Relaxed structures: Mn3Ir

Films of Mn3Ir with (0001) faces were cut to different thicknesses. Each has the bulk's composition, and bare surfaces. The in-plane lattice was held at the bulk's, and all atoms relaxed.

Mn3Ir (P63/mmc), relaxed in PBEsol (GPAW):
{"group": "P6_3/mmc", "cell": {"a": 5.115, "c": 4.006}, "sites": [["Ir", "2c", "1/3", "2/3", 0.25], ["Mn", "6h", 0.1571, 0.3142, 0.75]]}

The (0001) surface of Mn3Ir (P63/mmc), 4.0 Å film, relaxed in PBEsol (GPAW) (doubtful):
8
Lattice="5.1146 0 0 -2.5573 4.4294 0 0 0 15.0032" pbc="T T F"
Ir 0 2.953 6.522
Mn 1.232 0.711 6.6
Mn 3.883 0.711 6.6
Mn 2.557 3.007 6.6
Mn 0 1.422 8.403
Mn -1.325 3.718 8.403
Mn 1.325 3.718 8.403
Ir 2.557 1.476 8.481

The (0001) surface of Mn3Ir (P63/mmc), 6.0 Å film, relaxed in PBEsol (GPAW) (doubtful):
12
Lattice="5.1146 0 0 -2.5573 4.4294 0 0 0 17.0065" pbc="T T F"
Ir 0 2.953 6.541
Mn 1.222 0.705 6.581
Mn 3.893 0.705 6.581
Mn 2.557 3.019 6.581
Mn 0 1.383 8.503
Ir 2.557 1.476 8.503
Mn -1.36 3.738 8.503
Mn 1.36 3.738 8.503
Mn 1.222 0.705 10.426
Mn 3.893 0.705 10.426
Mn 2.557 3.019 10.426
Ir 0 2.953 10.466

The (0001) surface of Mn3Ir (P63/mmc), 8.0 Å film, relaxed in PBEsol (GPAW) (doubtful):
16
Lattice="5.1146 0 0 -2.5573 4.4294 0 0 0 19.0097" pbc="T T F"
Ir 0 2.953 6.504
Mn 1.23 0.71 6.588
Mn 3.885 0.71 6.588
Mn 2.557 3.009 6.588
Mn 0 1.379 8.441
Mn -1.363 3.74 8.441
Mn 1.363 3.74 8.441
Ir 2.557 1.476 8.535
Ir 0 2.953 10.475
Mn 1.194 0.69 10.569
Mn 3.92 0.69 10.569
Mn 2.557 3.05 10.569
Mn 0 1.42 12.421
Mn -1.327 3.719 12.421
Mn 1.327 3.719 12.421
Ir 2.557 1.476 12.506
